Relaxed structures: V5Pd

A uniaxial stress strained V5Pd along [001]. Positive strain is tensile. The atoms and the rest of the lattice relaxed, so that the only stress is the imposed one.

V5Pd (Cmmm), relaxed in LDA (GPAW):
{"group": "Cmmm", "cell": {"a": 4.299, "b": 12.102, "c": 2.952}, "sites": [["Pd", "2c", 0, 0.5, 0.5], ["V", "2a", 0, 0, 0], ["V", "4i", 0, 0.323, 0], ["V", "4j", 0, 0.164, 0.5]]}

V5Pd (Cmmm), relaxed in MS-B86bl (VASP):
{"group": "Cmmm", "cell": {"a": 4.351, "b": 12.327, "c": 3.022}, "sites": [["Pd", "2c", 0, 0.5, 0.5], ["V", "2a", 0, 0, 0], ["V", "4i", 0, 0.3243, 0], ["V", "4j", 0, 0.1641, 0.5]]}

V5Pd (Cmmm), -0.75% uniaxial strain along [001], relaxed in r2SCAN (our DFT code):
{"group": "Cmmm", "cell": {"a": 4.386, "b": 12.306, "c": 2.978}, "sites": [["Pd", "2c", 0, 0.5, 0.5], ["V", "2a", 0, 0, 0], ["V", "4i", 0, 0.3232, 0], ["V", "4j", 0, 0.1645, 0.5]]}

V5Pd (Cmmm), -0.75% uniaxial strain along [001], relaxed in PBEsol (our DFT code):
{"group": "Cmmm", "cell": {"a": 4.347, "b": 12.244, "c": 2.958}, "sites": [["Pd", "2c", 0, 0.5, 0.5], ["V", "2a", 0, 0, 0], ["V", "4i", 0, 0.3231, 0], ["V", "4j", 0, 0.1643, 0.5]]}

V5Pd (Cmmm), -0.75% uniaxial strain along [001], relaxed in r2SCAN+rVV10 (our DFT code):
{"group": "Cmmm", "cell": {"a": 4.372, "b": 12.276, "c": 2.969}, "sites": [["Pd", "2c", 0, 0.5, 0.5], ["V", "2a", 0, 0, 0], ["V", "4i", 0, 0.3233, 0], ["V", "4j", 0, 0.1644, 0.5]]}

V5Pd (Cmmm), -0.75% uniaxial strain along [001], relaxed in MS-B86bl (VASP):
{"group": "Cmmm", "cell": {"a": 4.365, "b": 12.359, "c": 2.995}, "sites": [["Pd", "2c", 0, 0.5, 0.5], ["V", "2a", 0, 0, 0], ["V", "4i", 0, 0.3242, 0], ["V", "4j", 0, 0.164, 0.5]]}

V5Pd (Cmmm), -0.75% uniaxial strain along [001], relaxed in HSE06 (our DFT code):
{"group": "Cmmm", "cell": {"a": 4.413, "b": 12.163, "c": 2.953}, "sites": [["Pd", "2c", 0, 0.5, 0.5], ["V", "2a", 0, 0, 0], ["V", "4i", 0, 0.3213, 0], ["V", "4j", 0, 0.1642, 0.5]]}

V5Pd (Cmmm), -1.5% uniaxial strain along [001], relaxed in r2SCAN (our DFT code):
{"group": "Cmmm", "cell": {"a": 4.396, "b": 12.338, "c": 2.955}, "sites": [["Pd", "2c", 0, 0.5, 0.5], ["V", "2a", 0, 0, 0], ["V", "4i", 0, 0.3231, 0], ["V", "4j", 0, 0.1646, 0.5]]}

V5Pd (Cmmm), -1.5% uniaxial strain along [001], relaxed in PBEsol (our DFT code):
{"group": "Cmmm", "cell": {"a": 4.358, "b": 12.274, "c": 2.935}, "sites": [["Pd", "2c", 0, 0.5, 0.5], ["V", "2a", 0, 0, 0], ["V", "4i", 0, 0.323, 0], ["V", "4j", 0, 0.1643, 0.5]]}

V5Pd (Cmmm), -1.5% uniaxial strain along [001], relaxed in r2SCAN+rVV10 (our DFT code):
{"group": "Cmmm", "cell": {"a": 4.382, "b": 12.307, "c": 2.947}, "sites": [["Pd", "2c", 0, 0.5, 0.5], ["V", "2a", 0, 0, 0], ["V", "4i", 0, 0.3233, 0], ["V", "4j", 0, 0.1644, 0.5]]}

V5Pd (Cmmm), -1.5% uniaxial strain along [001], relaxed in MS-B86bl (VASP):
{"group": "Cmmm", "cell": {"a": 4.377, "b": 12.39, "c": 2.972}, "sites": [["Pd", "2c", 0, 0.5, 0.5], ["V", "2a", 0, 0, 0], ["V", "4i", 0, 0.3242, 0], ["V", "4j", 0, 0.1641, 0.5]]}

V5Pd (Cmmm), -1.5% uniaxial strain along [001], relaxed in HSE06 (our DFT code):
{"group": "Cmmm", "cell": {"a": 4.423, "b": 12.191, "c": 2.931}, "sites": [["Pd", "2c", 0, 0.5, 0.5], ["V", "2a", 0, 0, 0], ["V", "4i", 0, 0.3211, 0], ["V", "4j", 0, 0.1642, 0.5]]}

V5Pd (Cmmm), -2.25% uniaxial strain along [001], relaxed in r2SCAN (our DFT code):
{"group": "Cmmm", "cell": {"a": 4.406, "b": 12.371, "c": 2.933}, "sites": [["Pd", "2c", 0, 0.5, 0.5], ["V", "2a", 0, 0, 0], ["V", "4i", 0, 0.3231, 0], ["V", "4j", 0, 0.1645, 0.5]]}

V5Pd (Cmmm), -2.25% uniaxial strain along [001], relaxed in PBEsol (our DFT code):
{"group": "Cmmm", "cell": {"a": 4.368, "b": 12.306, "c": 2.913}, "sites": [["Pd", "2c", 0, 0.5, 0.5], ["V", "2a", 0, 0, 0], ["V", "4i", 0, 0.323, 0], ["V", "4j", 0, 0.1644, 0.5]]}

V5Pd (Cmmm), -2.25% uniaxial strain along [001], relaxed in LDA (GPAW):
{"group": "Cmmm", "cell": {"a": 4.333, "b": 12.186, "c": 2.885}, "sites": [["Pd", "2c", 0, 0.5, 0.5], ["V", "2a", 0, 0, 0], ["V", "4i", 0, 0.3227, 0], ["V", "4j", 0, 0.1641, 0.5]]}

V5Pd (Cmmm), -2.25% uniaxial strain along [001], relaxed in r2SCAN+rVV10 (our DFT code):
{"group": "Cmmm", "cell": {"a": 4.393, "b": 12.34, "c": 2.924}, "sites": [["Pd", "2c", 0, 0.5, 0.5], ["V", "2a", 0, 0, 0], ["V", "4i", 0, 0.3232, 0], ["V", "4j", 0, 0.1644, 0.5]]}

V5Pd (Cmmm), -2.25% uniaxial strain along [001], relaxed in MS-B86bl (VASP):
{"group": "Cmmm", "cell": {"a": 4.388, "b": 12.422, "c": 2.95}, "sites": [["Pd", "2c", 0, 0.5, 0.5], ["V", "2a", 0, 0, 0], ["V", "4i", 0, 0.3242, 0], ["V", "4j", 0, 0.1641, 0.5]]}

V5Pd (Cmmm), -2.25% uniaxial strain along [001], relaxed in HSE06 (our DFT code):
{"group": "Cmmm", "cell": {"a": 4.435, "b": 12.22, "c": 2.909}, "sites": [["Pd", "2c", 0, 0.5, 0.5], ["V", "2a", 0, 0, 0], ["V", "4i", 0, 0.3209, 0], ["V", "4j", 0, 0.1642, 0.5]]}

V5Pd (Cmmm), -2.25% uniaxial strain along [001], other dimensions held, relaxed in r2SCAN (our DFT code):
{"group": "Cmmm", "cell": {"a": 4.376, "b": 12.275, "c": 2.933}, "sites": [["Pd", "2c", 0, 0.5, 0.5], ["V", "2a", 0, 0, 0], ["V", "4i", 0, 0.3231, 0], ["V", "4j", 0, 0.1644, 0.5]]}

V5Pd (Cmmm), -2.25% uniaxial strain along [001], other dimensions held, relaxed in PBEsol (our DFT code):
{"group": "Cmmm", "cell": {"a": 4.335, "b": 12.216, "c": 2.913}, "sites": [["Pd", "2c", 0, 0.5, 0.5], ["V", "2a", 0, 0, 0], ["V", "4i", 0, 0.3231, 0], ["V", "4j", 0, 0.1642, 0.5]]}

V5Pd (Cmmm), -2.25% uniaxial strain along [001], other dimensions held, relaxed in r2SCAN+rVV10 (our DFT code):
{"group": "Cmmm", "cell": {"a": 4.362, "b": 12.245, "c": 2.924}, "sites": [["Pd", "2c", 0, 0.5, 0.5], ["V", "2a", 0, 0, 0], ["V", "4i", 0, 0.3233, 0], ["V", "4j", 0, 0.1643, 0.5]]}

V5Pd (Cmmm), -2.25% uniaxial strain along [001], other dimensions held, relaxed in MS-B86bl (VASP):
{"group": "Cmmm", "cell": {"a": 4.354, "b": 12.332, "c": 2.95}, "sites": [["Pd", "2c", 0, 0.5, 0.5], ["V", "2a", 0, 0, 0], ["V", "4i", 0, 0.3241, 0], ["V", "4j", 0, 0.1638, 0.5]]}

V5Pd (Cmmm), -2.25% uniaxial strain along [001], other dimensions held, relaxed in HSE06 (our DFT code):
{"group": "Cmmm", "cell": {"a": 4.405, "b": 12.133, "c": 2.909}, "sites": [["Pd", "2c", 0, 0.5, 0.5], ["V", "2a", 0, 0, 0], ["V", "4i", 0, 0.3212, 0], ["V", "4j", 0, 0.1641, 0.5]]}
